Relaxed structures: Fe2Pd8Sb

Films of Fe2Pd8Sb with (100) faces were cut to different thicknesses. Each has the bulk's composition, and bare surfaces. Indices refer to the conventional cell of the ordered crystal (C2/m). The in-plane lattice was held at the bulk's, and all atoms relaxed.

Fe2Pd8Sb (C2/m), spin-polarized, relaxed in PBEsol:
{"group": "C2/m", "cell": {"a": 13.837, "b": 3.959, "c": 6.094, "beta": 105.37}, "sites": [["Fe", "4i", 0.2227, 0.5, 0.6479], ["Pd", "4i", 0.0449, 0.5, 0.7323], ["Pd", "4i", 0.0995, 0, 0.4649], ["Pd", "4i", 0.151, 0.5, 0.2127], ["Pd", "4i", 0.1819, 0, 0.9196], ["Sb", "2a", 0, 0, 0]]}

The (100) surface of Fe2Pd8Sb (C2/m), 6.7 Å film, spin-polarized, relaxed in PBEsol:
11
Lattice="3.9585 0 0 0 6.0939 0 0 0 18.9428" pbc="T T F"
Fe 0 4.99 6.802
Pd 1.979 0.589 7.05
Pd 0 2.491 7.392
Pd 1.979 4.265 8.151
Pd 0 0.083 8.957
Sb 1.979 1.834 9.471
Pd 0 3.586 9.986
Pd 1.979 5.497 10.792
Pd 0 1.178 11.55
Pd 1.979 3.08 11.893
Fe 0 4.772 12.141

The (100) surface of Fe2Pd8Sb (C2/m), 6.7 Å film, spin-polarized, relaxed in r2SCAN:
11
Lattice="4.0369 0 0 0 6.161 0 0 0 18.9428" pbc="T T F"
Fe 0 5.066 6.836
Pd 2.018 0.594 7.062
Pd 0 2.523 7.361
Pd 2.018 4.294 8.141
Pd 0 0.098 8.983
Sb 2.018 1.854 9.471
Pd 0 3.611 9.96
Pd 2.018 5.576 10.801
Pd 0 1.186 11.582
Pd 2.018 3.115 11.88
Fe 0 4.804 12.107

The (100) surface of Fe2Pd8Sb (C2/m), 13.3 Å film, spin-polarized, relaxed in PBEsol:
22
Lattice="3.9585 0 0 0 6.0939 0 0 0 25.6125" pbc="T T F"
Fe 0 5.01 6.804
Pd 1.979 0.589 7.002
Pd 0 2.527 7.425
Pd 1.979 4.322 8.203
Pd 0 0.11 8.963
Sb 1.979 1.891 9.352
Pd 0 3.641 10.081
Pd 1.979 5.475 10.845
Pd 0 1.101 11.523
Pd 1.979 2.966 11.866
Fe 0 4.781 12.434
Fe 1.979 0.721 13.178
Pd 0 2.537 13.747
Pd 1.979 4.401 14.089
Pd 0 0.027 14.768
Pd 1.979 1.861 15.531
Sb 0 3.611 16.26
Pd 1.979 5.392 16.649
Pd 0 1.18 17.409
Pd 1.979 2.976 18.187
Pd 0 4.914 18.611
Fe 1.979 0.492 18.809

The (100) surface of Fe2Pd8Sb (C2/m), 13.3 Å film, spin-polarized, relaxed in r2SCAN:
22
Lattice="4.0369 0 0 0 6.161 0 0 0 25.6125" pbc="T T F"
Fe 0 5.113 6.838
Pd 2.018 0.605 6.976
Pd 0 2.579 7.408
Pd 2.018 4.392 8.205
Pd 0 0.151 8.998
Sb 2.018 1.936 9.295
Pd 0 3.678 10.067
Pd 2.018 5.531 10.873
Pd 0 1.083 11.59
Pd 2.018 2.947 11.822
Fe 0 4.803 12.408
Fe 2.018 0.76 13.205
Pd 0 2.616 13.791
Pd 2.018 4.48 14.023
Pd 0 0.032 14.74
Pd 2.018 1.885 15.546
Sb 0 3.627 16.318
Pd 2.018 5.412 16.614
Pd 0 1.171 17.408
Pd 2.018 2.984 18.204
Pd 0 4.958 18.636
Fe 2.018 0.45 18.775

The (100) surface of Fe2Pd8Sb (C2/m), 20.0 Å film, spin-polarized, relaxed in PBEsol:
33
Lattice="3.9585 0 0 0 6.0939 0 0 0 32.2822" pbc="T T F"
Fe 0 5.029 6.792
Pd 1.979 0.608 6.991
Pd 0 2.548 7.422
Pd 1.979 4.343 8.197
Pd 0 0.126 8.951
Sb 1.979 1.91 9.346
Pd 0 3.659 10.082
Pd 1.979 5.489 10.837
Pd 0 1.109 11.506
Pd 1.979 2.984 11.865
Fe 0 4.804 12.439
Fe 1.979 0.73 13.176
Pd 0 2.527 13.719
Pd 1.979 4.416 14.106
Pd 0 0.048 14.812
Pd 1.979 1.88 15.553
Sb 0 3.668 16.141
Pd 1.979 5.457 16.729
Pd 0 1.195 17.471
Pd 1.979 2.921 18.176
Pd 0 4.809 18.564
Fe 1.979 0.512 19.106
Fe 0 2.532 19.843
Pd 1.979 4.353 20.417
Pd 0 0.134 20.777
Pd 1.979 1.848 21.445
Pd 0 3.678 22.2
Sb 1.979 5.427 22.936
Pd 0 1.117 23.331
Pd 1.979 2.994 24.085
Pd 0 4.788 24.86
Pd 1.979 0.634 25.291
Fe 0 2.308 25.49

The (100) surface of Fe2Pd8Sb (C2/m), 20.0 Å film, spin-polarized, relaxed in r2SCAN:
33
Lattice="4.0369 0 0 0 6.161 0 0 0 32.2822" pbc="T T F"
Fe 0 5.071 6.835
Pd 2.018 0.571 6.976
Pd 0 2.545 7.415
Pd 2.018 4.359 8.209
Pd 0 0.115 8.986
Sb 2.018 1.905 9.302
Pd 0 3.65 10.078
Pd 2.018 5.5 10.869
Pd 0 1.045 11.571
Pd 2.018 2.931 11.83
Fe 0 4.797 12.42
Fe 2.018 0.743 13.211
Pd 0 2.566 13.742
Pd 2.018 4.471 14.049
Pd 0 0.036 14.8
Pd 2.018 1.916 15.574
Sb 0 3.709 16.141
Pd 2.018 5.501 16.709
Pd 0 1.22 17.482
Pd 2.018 2.947 18.233
Pd 0 4.851 18.54
Fe 2.018 0.513 19.071
Fe 0 2.621 19.862
Pd 2.018 4.487 20.452
Pd 0 0.211 20.712
Pd 2.018 1.917 21.414
Pd 0 3.767 22.204
Sb 2.018 5.513 22.98
Pd 0 1.142 23.296
Pd 2.018 3.058 24.074
Pd 0 4.872 24.867
Pd 2.018 0.685 25.307
Fe 0 2.347 25.447
